Cubic NaKHgTe from first principles

NaKHgTe was modelled from CsKHgTe (F-43m) by replacing Cs by Na.

VASP relaxed the cell in HSE06, with PBE PAW potentials (Na_pv, K_sv, Te_GW, Hg), a 520 eV cutoff, Gaussian smearing of 0.02 eV, 25% exact exchange screened at 0.2 1/Å, and energies, forces and stresses corrected to twice the k-points along each axis by r2SCAN's change. That geometry also served for mBJ (VASP). A copy was also relaxed with r2SCAN (VASP) and the machine-learned potential PET-OMat-S.

Computing times, on virtual CPUs of a shared Intel Xeon server
Method | k-points | One run
HSE06 (VASP) | 4×4×4 | 4.4 min on 2 CPUs
r2SCAN (VASP) | 6×6×6 | 71 s on 1 CPU
mBJ (VASP) | 6×6×6 | 79 s on 1 CPU
MS-B86bl (VASP) | 6×6×6 | 64 s on 1 CPU
DSH (VASP) | 4×4×4 | 2.3 min on 4 CPUs
PET-OMat-S | n/a | under 1 s on 1 CPU
One run is the wall time to compute the 4-atom cell from scratch, at fixed geometry with those k-points, plus any analysis of its bands, orbitals and charges, which differs between methods. One run of DSH (VASP) leaves out the run for its permittivity. Semilocal runs correct the energies, forces and stresses of HSE06 (VASP) for a coarse k-mesh, and a single run's time leaves them out.

Spin-orbit coupling is left out of the properties listed below, though the crystal holds Hg and Te.

The crystal is cubic (F-43m). Its primitive cell in extended XYZ format, in Å:
4
Lattice="0 4.0188 4.0188 4.0188 0 4.0188 4.0188 4.0188 0" pbc="T T T"
K 4.019 4.019 4.019
Te 2.009 2.009 2.009
Na 0 0 0
Hg 6.028 6.028 6.028

Band gap (eV): HSE06 gives 1.89, r2SCAN gives 1.79, mBJ gives 2.26
Formation energy (eV/atom): HSE06 gives −0.757, r2SCAN gives −0.826, PET-OMat-S gives −0.702
Volume per atom (Å³): HSE06 gives 32.45, r2SCAN gives 31.66, PET-OMat-S gives 32.77
Bulk modulus (GPa): PET-OMat-S gives 17
Harmonic-mean electron mass (m_e): r2SCAN gives 0.301, mBJ gives 0.367
Harmonic-mean hole mass (m_e): r2SCAN gives 0.47, mBJ gives 0.52
Shear modulus (GPa): PET-OMat-S gives 6

In HSE06 the gap is direct; the valence edge is mainly Te p and Hg s.

At 0 K, PBEsol in the program VASP finds no imaginary vibration at the zone centre.